Relaxed structures: Sr2TiNbO6

In Sr2TiNbO6, every Nb atom was replaced by Ta or Bi. Each began in the structure of Sr2TiNbO6, and the atoms and the lattice relaxed within its symmetry.

Sr2TiTaO6 (P4/mmm), relaxed in LDA:
{"group": "P4/mmm", "cell": {"a": 5.545, "c": 3.933}, "sites": [["O", "1a", 0, 0, 0], ["O", "1c", 0.5, 0.5, 0], ["O", "4k", 0.2506, 0.2506, 0.5], ["Sr", "2f", 0, 0.5, 0], ["Ta", "1b", 0, 0, 0.5], ["Ti", "1d", 0.5, 0.5, 0.5]]}

Sr2TiBiO6 (P4/mmm), unstable to distortion according to a learned potential, relaxed in LDA:
{"group": "P4/mmm", "cell": {"a": 5.74, "c": 4.081}, "sites": [["Bi", "1b", 0, 0, 0.5], ["O", "1a", 0, 0, 0], ["O", "1c", 0.5, 0.5, 0], ["O", "4k", 0.2649, 0.2649, 0.5], ["Sr", "2f", 0, 0.5, 0], ["Ti", "1d", 0.5, 0.5, 0.5]]}

Sr2TiBiO6 (P4/mmm), held on the lattice of Sr2TiNbO6, relaxed in LDA:
{"group": "P4/mmm", "cell": {"a": 5.54, "c": 3.932}, "sites": [["Bi", "1b", 0, 0, 0.5], ["O", "1a", 0, 0, 0], ["O", "1c", 0.5, 0.5, 0], ["O", "4k", 0.2642, 0.2642, 0.5], ["Sr", "2f", 0, 0.5, 0], ["Ti", "1d", 0.5, 0.5, 0.5]]}
